Ag3Sn4 (Amm2)

Ag3Sn4 was built from Ag3In4 (Cm; itself made from In by substitution) by replacing In by Sn.

Our DFT code relaxed the cell in r2SCAN, with our DFT code's soft PAW datasets, plane waves to 500 eV, Gaussian smearing of 0.1 eV. A copy was also relaxed with PBEsol (VASP), the machine-learned potential PET-MAD-S 1.6 and PBE (our DFT code).

Computing times, on virtual CPUs of a shared Intel Xeon (Granite Rapids) server
Method | k-points | One run
r2SCAN (our DFT code) | 10×8×8 | 2.4 min on 4 CPUs
r2SCAN (VASP) | 10×8×8 | not given
PBEsol (VASP) | 10×8×8 | not given
PBE (our DFT code) | 10×8×8 | 2.5 min on 1 CPU
MS2 (VASP) | 10×8×8 | not given
PET-MAD-S 1.6 | n/a | under 1 s on 1 CPU
One run is the wall time to compute the 7-atom cell from scratch, at fixed geometry with those k-points, plus any analysis of its bands, orbitals and charges, which differs between methods.

The density of states is a broadened average over interpolated bands, and can be 20% or more from the value at the Fermi level itself.

Formation energy (eV/atom): r2SCAN gives 0.167, PBEsol gives 0.033, PET-MAD-S 1.6 gives 0.143, PBE gives 0.065
Volume per atom (Å³): r2SCAN gives 22.98, PBEsol gives 22.21, PET-MAD-S 1.6 gives 22.73, PBE gives 23.63
Density of states at E_F (states/eV per atom): r2SCAN gives 0.34, PBEsol gives 0.37, PBE gives 0.39

It has no band gap in r2SCAN.

At 0 K, PET-MAD-S 1.6 finds a vibration that is very soft or unstable. In r2SCAN it is unstable against its elements.

The crystal is orthorhombic (Amm2). Its primitive cell in POSCAR format:
Ag3Sn4
1.0
0.1373 0 -3.2056
0 -4.5539 0
-10.997 2.2769 -0.471
Ag Sn
3 4
Direct
0.8571 0.9875 0.9749
0.3571 0.8641 0.7282
0.8571 0.5679 0.1359
0.3571 0.7154 0.4309
0.3571 0.4461 0.8923
0.8571 0.3049 0.6099
0.3571 0.114 0.228